Relaxed structures: In3GaSe4

In In3GaSe4, one Se atom in 16 (site 1 of 4) was replaced by P or Br. All runs used one cell of 32 atoms, in which the atoms and the lattice relaxed.

P substituting for Se (site 1 of 4) in In3GaSe4 (P3m1), 1 in 16, spin-polarized, relaxed in PBE+D3(BJ):
{"group": "P3m1", "cell": {"a": 7.959, "c": 16.372}, "sites": [["Ga", "1c", "2/3", "1/3", 0.8333], ["Ga", "3d", 0.1664, 0.3328, 0.8315], ["In", "1a", 0, 0, 0.165], ["In", "1a", 0, 0, 0.3353], ["In", "1c", "2/3", "1/3", 0.6729], ["In", "3d", 0.0005, 0.5002, 0.1655], ["In", "3d", 0.0008, 0.5004, 0.3361], ["In", "3d", 0.1575, 0.3149, 0.6702], ["P", "1a", 0, 0, 0.5941], ["Se", "1a", 0, 0, 0.8992], ["Se", "1c", "2/3", "1/3", 0.0853], ["Se", "1c", "2/3", "1/3", 0.4152], ["Se", "3d", 0.0003, 0.5002, 0.8986], ["Se", "3d", 0.0023, 0.5011, 0.5973], ["Se", "3d", 0.166, 0.332, 0.4159], ["Se", "3d", 0.1668, 0.3335, 0.0849]]}

Br substituting for Se (site 1 of 4) in In3GaSe4 (P3m1), 1 in 16, relaxed in PBE+D3(BJ):
{"group": "P3m1", "cell": {"a": 7.951, "c": 16.627}, "sites": [["Br", "1a", 0, 0, 0.5975], ["Ga", "1c", "2/3", "1/3", 0.8343], ["Ga", "3d", 0.1669, 0.3339, 0.8387], ["In", "1a", 0, 0, 0.1629], ["In", "1a", 0, 0, 0.3308], ["In", "1c", "2/3", "1/3", 0.6758], ["In", "3d", 0.1792, 0.3584, 0.6797], ["In", "3d", 0.5001, 0.0002, 0.3314], ["In", "3d", 0.5002, 0.0004, 0.1633], ["Se", "1a", 0, 0, 0.9007], ["Se", "1c", "2/3", "1/3", 0.0832], ["Se", "1c", "2/3", "1/3", 0.4114], ["Se", "3d", 0.1664, 0.3328, 0.4108], ["Se", "3d", 0.1668, 0.3337, 0.0836], ["Se", "3d", 0.5012, 0.0024, 0.5927], ["Se", "3d", 0.5017, 0.0034, 0.9008]]}
